Zr3S2Se2Te2 (P3m1)

This crystal was derived from Mo3S2Se2Te2 (P3m1) by replacing Mo by Zr.

The geometry is from r2SCAN+D3(BJ) (VASP, 450 eV cutoff) under symmetry constraints. Single-point runs followed with the hybrid HSE06+D3(BJ) (VASP). Values from rev-vdW-DF2 (VASP) follow a separate relaxation.

Computing times, on virtual CPUs of a shared Intel Xeon server
Method | k-points | One run
r2SCAN+D3(BJ) (VASP) | 11×11×2 | not given
r2SCAN+D3(BJ) (GPAW) | 11×11×2 | 3.4 min on 8 CPUs
rev-vdW-DF2 (VASP) | 11×11×2 | not given
TASK (VASP) | 11×11×2 | not given
r2SCAN+rVV10 (VASP) | 11×11×2 | not given
HSE06+D3(BJ) (VASP) | 10×10×2 | not given
One run is the wall time to compute the 9-atom cell from scratch, at fixed geometry with those k-points, plus any analysis of its bands, orbitals and charges, which differs between methods. HSE06+D3(BJ) (VASP) takes its exact exchange from every second k-point along each axis.

A machine-learned potential finds that this structure, once disturbed, distorts and gains at least 15 meV per atom. The formation energy's elemental references include the S8 molecule. HSE06+D3(BJ) tends to make a metal's bands too wide and its moments too large, so a GGA is often nearer to measurement. The density of states is a broadened average over interpolated bands, and can be 20% or more from the value at the Fermi level itself.

data_Zr3S2Se2Te2
_symmetry_space_group_name_H-M 'P3m1'
_symmetry_Int_Tables_number 156
_cell_length_a 3.707
_cell_length_b 3.707
_cell_length_c 20.255
_cell_angle_alpha 90
_cell_angle_beta 90
_cell_angle_gamma 120
loop_
_atom_site_label
_atom_site_fract_x
_atom_site_fract_y
_atom_site_fract_z
S1 0 0 0.5979
S2 0 0 0.7486
Se1 0.3333 0.6667 0.2826
Se2 0.3333 0.6667 0.4473
Zr1 0 0 0.0002
Zr2 0 0 0.3651
Zr3 0.3333 0.6667 0.6729
Te1 0.3333 0.6667 0.095
Te2 0.3333 0.6667 0.9055

Formation energy (eV/atom): r2SCAN+D3(BJ) gives −1.289, rev-vdW-DF2 gives −1.136
Volume per atom (Å³): r2SCAN+D3(BJ) gives 26.79, rev-vdW-DF2 gives 26.14
Density of states at E_F (states/eV per atom): r2SCAN+D3(BJ) gives 0.39, HSE06+D3(BJ) gives 0.20, rev-vdW-DF2 gives 0.49

It has no band gap in r2SCAN+D3(BJ), and the states at the Fermi level are mainly Zr d. It has none in HSE06+D3(BJ) either.